Relaxed structures: Sb2STe2

A uniaxial stress strained Sb2STe2 along [010]. Positive strain is tensile. Indices refer to the conventional cell of the ordered crystal (P2/m). The atoms and the rest of the lattice relaxed, so that the only stress is the imposed one.

Sb2STe2 (P2/m), relaxed in HSE06+D3 (VASP):
{"group": "P2/m", "cell": {"a": 7.108, "b": 4.126, "c": 10.378, "beta": 101.02}, "sites": [["S", "2n", 0.2598, 0.5, 0.3246], ["Sb", "2m", 0.3828, 0, 0.1958], ["Sb", "2n", 0.0987, 0.5, 0.7958], ["Te", "1a", 0, 0, 0], ["Te", "1e", 0.5, 0.5, 0], ["Te", "2m", 0.2268, 0, 0.6274]]}

Sb2STe2 (P2/m), relaxed in rev-vdW-DF2 (VASP):
{"group": "P2/m", "cell": {"a": 7.185, "b": 4.183, "c": 10.187, "beta": 101.3}, "sites": [["S", "2n", 0.2644, 0.5, 0.3375], ["Sb", "2m", 0.3837, 0, 0.2025], ["Sb", "2n", 0.0989, 0.5, 0.7903], ["Te", "1a", 0, 0, 0], ["Te", "1e", 0.5, 0.5, 0], ["Te", "2m", 0.2253, 0, 0.6145]]}

Sb2STe2 (P2/m), relaxed in r2SCAN+rVV10 (VASP):
{"group": "P2/m", "cell": {"a": 7.147, "b": 4.163, "c": 10.326, "beta": 100.67}, "sites": [["S", "2n", 0.2579, 0.5, 0.3285], ["Sb", "2m", 0.3809, 0, 0.1978], ["Sb", "2n", 0.101, 0.5, 0.7938], ["Te", "1a", 0, 0, 0], ["Te", "1e", 0.5, 0.5, 0], ["Te", "2m", 0.2302, 0, 0.6227]]}

Sb2STe2 (P2/m), -2% uniaxial strain along [010], relaxed in HSE06+D3 (VASP):
{"group": "P2/m", "cell": {"a": 7.147, "b": 4.043, "c": 10.46, "beta": 101.54}, "sites": [["S", "2n", 0.2579, 0.5, 0.3248], ["Sb", "2m", 0.3807, 0, 0.1957], ["Sb", "2n", 0.1019, 0.5, 0.7961], ["Te", "1a", 0, 0, 0], ["Te", "1e", 0.5, 0.5, 0], ["Te", "2m", 0.228, 0, 0.6274]]}

Sb2STe2 (P2/m), -2% uniaxial strain along [010], relaxed in rev-vdW-DF2 (VASP):
{"group": "P2/m", "cell": {"a": 7.227, "b": 4.1, "c": 10.292, "beta": 101.97}, "sites": [["S", "2n", 0.2639, 0.5, 0.3374], ["Sb", "2m", 0.3832, 0, 0.2023], ["Sb", "2n", 0.1005, 0.5, 0.7909], ["Te", "1a", 0, 0, 0], ["Te", "1e", 0.5, 0.5, 0], ["Te", "2m", 0.225, 0, 0.6151]]}

Sb2STe2 (P2/m), -2% uniaxial strain along [010], relaxed in r2SCAN+D3(BJ) (VASP):
{"group": "P2/m", "cell": {"a": 7.173, "b": 4.071, "c": 10.399, "beta": 101.35}, "sites": [["S", "2n", 0.2575, 0.5, 0.3287], ["Sb", "2m", 0.3801, 0, 0.1976], ["Sb", "2n", 0.1031, 0.5, 0.7944], ["Te", "1a", 0, 0, 0], ["Te", "1e", 0.5, 0.5, 0], ["Te", "2m", 0.2299, 0, 0.623]]}

Sb2STe2 (P2/m), -2% uniaxial strain along [010], relaxed in r2SCAN+rVV10 (VASP):
{"group": "P2/m", "cell": {"a": 7.188, "b": 4.079, "c": 10.426, "beta": 101.31}, "sites": [["S", "2n", 0.2571, 0.5, 0.3284], ["Sb", "2m", 0.3798, 0, 0.1976], ["Sb", "2n", 0.1033, 0.5, 0.7944], ["Te", "1a", 0, 0, 0], ["Te", "1e", 0.5, 0.5, 0], ["Te", "2m", 0.2302, 0, 0.6231]]}

Sb2STe2 (P2/m), -1% uniaxial strain along [010], relaxed in HSE06+D3 (VASP):
{"group": "P2/m", "cell": {"a": 7.127, "b": 4.085, "c": 10.417, "beta": 101.25}, "sites": [["S", "2n", 0.2587, 0.5, 0.3247], ["Sb", "2m", 0.3816, 0, 0.1957], ["Sb", "2n", 0.1004, 0.5, 0.7959], ["Te", "1a", 0, 0, 0], ["Te", "1e", 0.5, 0.5, 0], ["Te", "2m", 0.2276, 0, 0.6273]]}

Sb2STe2 (P2/m), -1% uniaxial strain along [010], relaxed in rev-vdW-DF2 (VASP):
{"group": "P2/m", "cell": {"a": 7.207, "b": 4.142, "c": 10.24, "beta": 101.63}, "sites": [["S", "2n", 0.2641, 0.5, 0.3374], ["Sb", "2m", 0.3835, 0, 0.2024], ["Sb", "2n", 0.0997, 0.5, 0.7906], ["Te", "1a", 0, 0, 0], ["Te", "1e", 0.5, 0.5, 0], ["Te", "2m", 0.2252, 0, 0.6148]]}

Sb2STe2 (P2/m), -1% uniaxial strain along [010], relaxed in r2SCAN+D3(BJ) (VASP):
{"group": "P2/m", "cell": {"a": 7.152, "b": 4.112, "c": 10.351, "beta": 101.03}, "sites": [["S", "2n", 0.258, 0.5, 0.3287], ["Sb", "2m", 0.3807, 0, 0.1977], ["Sb", "2n", 0.1019, 0.5, 0.7941], ["Te", "1a", 0, 0, 0], ["Te", "1e", 0.5, 0.5, 0], ["Te", "2m", 0.2298, 0, 0.6229]]}

Sb2STe2 (P2/m), -1% uniaxial strain along [010], relaxed in r2SCAN+rVV10 (VASP):
{"group": "P2/m", "cell": {"a": 7.168, "b": 4.121, "c": 10.376, "beta": 100.98}, "sites": [["S", "2n", 0.2575, 0.5, 0.3284], ["Sb", "2m", 0.3804, 0, 0.1977], ["Sb", "2n", 0.1021, 0.5, 0.7941], ["Te", "1a", 0, 0, 0], ["Te", "1e", 0.5, 0.5, 0], ["Te", "2m", 0.2301, 0, 0.6229]]}

Sb2STe2 (P2/m), +1% uniaxial strain along [010], relaxed in HSE06+D3 (VASP):
{"group": "P2/m", "cell": {"a": 7.089, "b": 4.167, "c": 10.33, "beta": 100.74}, "sites": [["S", "2n", 0.2605, 0.5, 0.3246], ["Sb", "2m", 0.3836, 0, 0.1959], ["Sb", "2n", 0.0973, 0.5, 0.7955], ["Te", "1a", 0, 0, 0], ["Te", "1e", 0.5, 0.5, 0], ["Te", "2m", 0.2265, 0, 0.6273]]}

Sb2STe2 (P2/m), +1% uniaxial strain along [010], relaxed in rev-vdW-DF2 (VASP):
{"group": "P2/m", "cell": {"a": 7.168, "b": 4.225, "c": 10.131, "beta": 101.0}, "sites": [["S", "2n", 0.2646, 0.5, 0.3377], ["Sb", "2m", 0.384, 0, 0.2028], ["Sb", "2n", 0.0982, 0.5, 0.7898], ["Te", "1a", 0, 0, 0], ["Te", "1e", 0.5, 0.5, 0], ["Te", "2m", 0.2253, 0, 0.614]]}

Sb2STe2 (P2/m), +1% uniaxial strain along [010], relaxed in r2SCAN+D3(BJ) (VASP):
{"group": "P2/m", "cell": {"a": 7.112, "b": 4.195, "c": 10.251, "beta": 100.4}, "sites": [["S", "2n", 0.2587, 0.5, 0.3288], ["Sb", "2m", 0.3817, 0, 0.1981], ["Sb", "2n", 0.0998, 0.5, 0.7935], ["Te", "1a", 0, 0, 0], ["Te", "1e", 0.5, 0.5, 0], ["Te", "2m", 0.2299, 0, 0.6224]]}

Sb2STe2 (P2/m), +1% uniaxial strain along [010], relaxed in r2SCAN+rVV10 (VASP):
{"group": "P2/m", "cell": {"a": 7.127, "b": 4.204, "c": 10.277, "beta": 100.35}, "sites": [["S", "2n", 0.2583, 0.5, 0.3286], ["Sb", "2m", 0.3814, 0, 0.198], ["Sb", "2n", 0.1, 0.5, 0.7935], ["Te", "1a", 0, 0, 0], ["Te", "1e", 0.5, 0.5, 0], ["Te", "2m", 0.2302, 0, 0.6224]]}

Sb2STe2 (P2/m), +2% uniaxial strain along [010], relaxed in HSE06+D3 (VASP):
{"group": "P2/m", "cell": {"a": 7.069, "b": 4.208, "c": 10.279, "beta": 100.45}, "sites": [["S", "2n", 0.2611, 0.5, 0.3248], ["Sb", "2m", 0.3842, 0, 0.1961], ["Sb", "2n", 0.0961, 0.5, 0.7951], ["Te", "1a", 0, 0, 0], ["Te", "1e", 0.5, 0.5, 0], ["Te", "2m", 0.2263, 0, 0.627]]}

Sb2STe2 (P2/m), +2% uniaxial strain along [010], relaxed in rev-vdW-DF2 (VASP):
{"group": "P2/m", "cell": {"a": 7.147, "b": 4.267, "c": 10.077, "beta": 100.63}, "sites": [["S", "2n", 0.2648, 0.5, 0.3378], ["Sb", "2m", 0.3842, 0, 0.203], ["Sb", "2n", 0.0974, 0.5, 0.7895], ["Te", "1a", 0, 0, 0], ["Te", "1e", 0.5, 0.5, 0], ["Te", "2m", 0.2255, 0, 0.6137]]}

Sb2STe2 (P2/m), +2% uniaxial strain along [010], relaxed in r2SCAN+D3(BJ) (VASP):
{"group": "P2/m", "cell": {"a": 7.092, "b": 4.237, "c": 10.2, "beta": 100.06}, "sites": [["S", "2n", 0.2589, 0.5, 0.3289], ["Sb", "2m", 0.3821, 0, 0.1982], ["Sb", "2n", 0.0989, 0.5, 0.7931], ["Te", "1a", 0, 0, 0], ["Te", "1e", 0.5, 0.5, 0], ["Te", "2m", 0.23, 0, 0.6221]]}

Sb2STe2 (P2/m), +2% uniaxial strain along [010], relaxed in r2SCAN+rVV10 (VASP):
{"group": "P2/m", "cell": {"a": 7.106, "b": 4.246, "c": 10.223, "beta": 100.02}, "sites": [["S", "2n", 0.2586, 0.5, 0.3288], ["Sb", "2m", 0.3818, 0, 0.1982], ["Sb", "2n", 0.099, 0.5, 0.7931], ["Te", "1a", 0, 0, 0], ["Te", "1e", 0.5, 0.5, 0], ["Te", "2m", 0.2303, 0, 0.6221]]}

Sb2STe2 (P2/m), +2% uniaxial strain along [010], other dimensions held, relaxed in HSE06+D3 (VASP):
{"group": "P2/m", "cell": {"a": 7.108, "b": 4.208, "c": 10.378, "beta": 101.03}, "sites": [["S", "2n", 0.2634, 0.5, 0.3219], ["Sb", "2m", 0.3856, 0, 0.1946], ["Sb", "2n", 0.0943, 0.5, 0.7967], ["Te", "1a", 0, 0, 0], ["Te", "1e", 0.5, 0.5, 0], ["Te", "2m", 0.2233, 0, 0.6304]]}

Sb2STe2 (P2/m), +2% uniaxial strain along [010], other dimensions held, relaxed in rev-vdW-DF2 (VASP):
{"group": "P2/m", "cell": {"a": 7.185, "b": 4.267, "c": 10.188, "beta": 101.29}, "sites": [["S", "2n", 0.2675, 0.5, 0.3353], ["Sb", "2m", 0.3858, 0, 0.2017], ["Sb", "2n", 0.0951, 0.5, 0.7908], ["Te", "1a", 0, 0, 0], ["Te", "1e", 0.5, 0.5, 0], ["Te", "2m", 0.2224, 0, 0.617]]}

Sb2STe2 (P2/m), +2% uniaxial strain along [010], other dimensions held, relaxed in r2SCAN+D3(BJ) (VASP):
{"group": "P2/m", "cell": {"a": 7.133, "b": 4.237, "c": 10.301, "beta": 100.74}, "sites": [["S", "2n", 0.262, 0.5, 0.3265], ["Sb", "2m", 0.3839, 0, 0.197], ["Sb", "2n", 0.0964, 0.5, 0.7945], ["Te", "1a", 0, 0, 0], ["Te", "1e", 0.5, 0.5, 0], ["Te", "2m", 0.2264, 0, 0.6252]]}

Sb2STe2 (P2/m), +2% uniaxial strain along [010], other dimensions held, relaxed in r2SCAN+rVV10 (VASP):
{"group": "P2/m", "cell": {"a": 7.147, "b": 4.246, "c": 10.325, "beta": 100.69}, "sites": [["S", "2n", 0.2617, 0.5, 0.3263], ["Sb", "2m", 0.3837, 0, 0.1969], ["Sb", "2n", 0.0965, 0.5, 0.7944], ["Te", "1a", 0, 0, 0], ["Te", "1e", 0.5, 0.5, 0], ["Te", "2m", 0.2267, 0, 0.6252]]}
